Relaxed structures: CaZnPtGe2

In CaZnPtGe2, one Ca atom in 5 was replaced by Sc, Ti or Cd. All runs used one cell of 25 atoms, in which the atoms and the lattice relaxed.

Sc substituting for Ca in CaZnPtGe2 (I-4m2), 1 in 5, relaxed in r2SCAN:
{"group": "I-4", "cell": {"a": 9.231, "c": 10.681}, "sites": [["Ca", "8g", 0.0986, 0.3007, 0.5], ["Ge", "4e", 0, 0, 0.3851], ["Ge", "8g", 0.0967, 0.2965, 0.1132], ["Ge", "8g", 0.1001, 0.2962, 0.8849], ["Pt", "2c", 0, 0.5, 0.25], ["Pt", "8g", 0.1008, 0.8009, 0.7513], ["Sc", "2a", 0, 0, 0], ["Zn", "2d", 0, 0.5, 0.75], ["Zn", "8g", 0.1005, 0.7986, 0.2524]]}

Sc substituting for Ca in CaZnPtGe2 (I-4m2), 1 in 5, relaxed in PBEsol:
{"group": "I-4", "cell": {"a": 9.162, "c": 10.663}, "sites": [["Ca", "8g", 0.0988, 0.3008, 0.5001], ["Ge", "4e", 0, 0, 0.3853], ["Ge", "8g", 0.0961, 0.2964, 0.1128], ["Ge", "8g", 0.1002, 0.296, 0.8849], ["Pt", "2c", 0, 0.5, 0.25], ["Pt", "8g", 0.1009, 0.801, 0.7512], ["Sc", "2a", 0, 0, 0], ["Zn", "2d", 0, 0.5, 0.75], ["Zn", "8g", 0.1006, 0.7984, 0.2529]]}

Ti substituting for Ca in CaZnPtGe2 (I-4m2), 1 in 5, relaxed in r2SCAN:
{"group": "I-4", "cell": {"a": 9.153, "c": 10.728}, "sites": [["Ca", "8g", 0.0977, 0.3011, 0.5009], ["Ge", "4e", 0, 0, 0.3862], ["Ge", "8g", 0.0922, 0.2928, 0.11], ["Ge", "8g", 0.099, 0.2927, 0.8841], ["Pt", "2c", 0, 0.5, 0.25], ["Pt", "8g", 0.1036, 0.8016, 0.7511], ["Ti", "2a", 0, 0, 0], ["Zn", "2d", 0, 0.5, 0.75], ["Zn", "8g", 0.1009, 0.796, 0.2568]]}

Ti substituting for Ca in CaZnPtGe2 (I-4m2), 1 in 5, relaxed in PBEsol:
{"group": "I-4", "cell": {"a": 9.08, "c": 10.721}, "sites": [["Ca", "8g", 0.0977, 0.3013, 0.5014], ["Ge", "4e", 0, 0, 0.3865], ["Ge", "8g", 0.0905, 0.2923, 0.109], ["Ge", "8g", 0.0993, 0.292, 0.8837], ["Pt", "2c", 0, 0.5, 0.25], ["Pt", "8g", 0.1041, 0.8023, 0.751], ["Ti", "2a", 0, 0, 0], ["Zn", "2d", 0, 0.5, 0.75], ["Zn", "8g", 0.1012, 0.7949, 0.2588]]}

Cd substituting for Ca in CaZnPtGe2 (I-4m2), 1 in 5, relaxed in r2SCAN:
25
Lattice="1.9477 -6.368 5.2833 -1.7668 6.2318 5.0536 -6.5923 -2.3419 -5.2469" pbc="T T T"
Zn -6.471 -0.502 -2.786
Pt -4.246 -2.121 -2.65
Ge -6.365 -2.544 -1.292
Cd -0.386 -0.365 0.038
Ca -4.26 -0.166 -0.031
Ca -4.459 -4.454 0.094
Ge -6.416 2.042 0.963
Ge -2.447 -6.414 1.202
Ge -2.107 2.214 1.332
Ge -2.472 -2.292 1.374
Pt -1.792 -0.077 2.428
Pt -6.266 -0.013 2.419
Zn -4.355 1.855 2.429
Pt -1.89 -4.372 2.632
Zn -0.149 -2.333 2.597
Zn -4.676 -2.358 2.692
Ge -4.226 -4.622 3.755
Ge -4.043 -0.235 3.754
Ge -4.031 3.859 3.87
Ge 0.124 -4.428 4.118
Ca -1.936 1.978 4.98
Ca -2.14 -2.308 5.098
Ge -0.011 0.109 6.375
Zn -2.13 -0.344 7.692
Pt 0.061 -1.905 7.956

Cd substituting for Ca in CaZnPtGe2 (I-4m2), 1 in 5, relaxed in PBEsol:
25
Lattice="1.9192 -6.345 5.2437 -1.7061 6.1972 4.9884 -6.6144 -2.3731 -5.2116" pbc="T T T"
Zn -6.484 -0.582 -2.816
Pt -4.236 -2.127 -2.625
Ge -6.356 -2.605 -1.312
Cd -0.409 -0.396 0.034
Ca -4.245 -0.19 -0.046
Ca -4.473 -4.458 0.094
Ge -6.417 2.033 0.912
Ge -2.485 -6.4 1.199
Ge -2.107 2.208 1.328
Ge -2.526 -2.296 1.406
Pt -1.779 -0.085 2.404
Pt -6.236 -0.033 2.362
Zn -4.359 1.824 2.371
Pt -1.885 -4.378 2.609
Zn -0.17 -2.349 2.559
Zn -4.739 -2.371 2.727
Ge -4.21 -4.671 3.661
Ge -4.005 -0.252 3.686
Ge -3.964 3.802 3.826
Ge 0.144 -4.444 4.08
Ca -1.89 1.96 4.916
Ca -2.124 -2.315 5.039
Ge -0.001 0.124 6.319
Zn -2.105 -0.388 7.615
Pt 0.092 -1.917 7.861
